Relaxed structures: SiO2

The amount of N in SiO2 was varied, by putting it in place of one O atom in cells of 27 and 9 atoms. In each cell the atoms and the lattice relaxed.

N substituting for O in SiO2 (P3221), 16.7% N, spin-polarized, relaxed in PBEsol (VASP):
9
Lattice="-2.4837 4.2329 -0.0052 -2.6022 -4.3033 0.0597 -0.0615 -0.0424 5.475" pbc="T T T"
O -3.645 1.122 0.645
O -1.72 -0.599 1.194
Si -1.256 -2.016 1.852
O -2.291 2.483 2.538
N -2.3 -2.663 3.034
Si -1.234 1.932 3.65
O -1.815 0.567 4.313
O -3.653 -1.256 4.88
Si -2.738 -0.062 5.488
